Computed properties of Y2ScGaN4 (P4mm)

This crystal was modelled from Y2ScInN4 (P4mm; itself made from ScN by substitution) by replacing In by Ga.

Method
Structure relaxed by PBEsol in the program VASP. Also run on that structure: the hybrid r2SCAN0 (VASP). Relaxed separately: the machine-learned potential PET-OMAD-S and r2SCAN (VASP).

Computing times, on virtual CPUs of a shared server
Method | k-points | One run
PBEsol (VASP) | 7×7×3 | 51 s on 1 CPU
r2SCAN (VASP) | 7×7×3 | 78 s on 1 CPU
r2SCAN0 (VASP) | 4×4×2 | 2.3 min on 12 CPUs
PET-OMAD-S | n/a | under 1 s on 1 CPU
One run is the wall time to compute the 8-atom cell from scratch, at fixed geometry with those k-points, plus any analysis of its bands, orbitals and charges, which differs between methods.

A machine-learned potential finds that this structure, once disturbed, distorts and gains at least 38 meV per atom.

Structure
The crystal is tetragonal, P4mm (No. 99), with a = 3.328 Å, c = 9.097 Å. Its sites are N 1a (0, 0, 0.267), 1b (1/2, 1/2, 0.490), 1a (0, 0, 0.737), 1b (1/2, 1/2, 0.012); Sc 1b (1/2, 1/2, 0.263); Y 1a (0, 0, 0.008), 1b (1/2, 1/2, 0.733); Ga 1a (0, 0, 0.491). Y has 6 N at 2.21 to 2.54 Å; Sc has 6 N at 2.07 to 2.35 Å; Ga has 6 N at 2.03 to 2.35 Å.

Properties
Property | PBEsol | r2SCAN0 | PET-OMAD-S | r2SCAN
Band gap (eV) | 0.27 | 2.41 | n/a | 0.81
Formation energy (eV/atom) | −1.395 | n/a | −1.398 | n/a
Volume per atom (Å³) | 12.59 | n/a | 12.57 | 12.85
Highest TO phonon at Γ (cm⁻¹) | 731 | n/a | 735 | 766

The PBEsol gap is so narrow that the bands may be crossed or inverted.

Stability
At 0 K, PBEsol finds it unstable, with imaginary vibration at the zone centre (down to 220i cm⁻¹).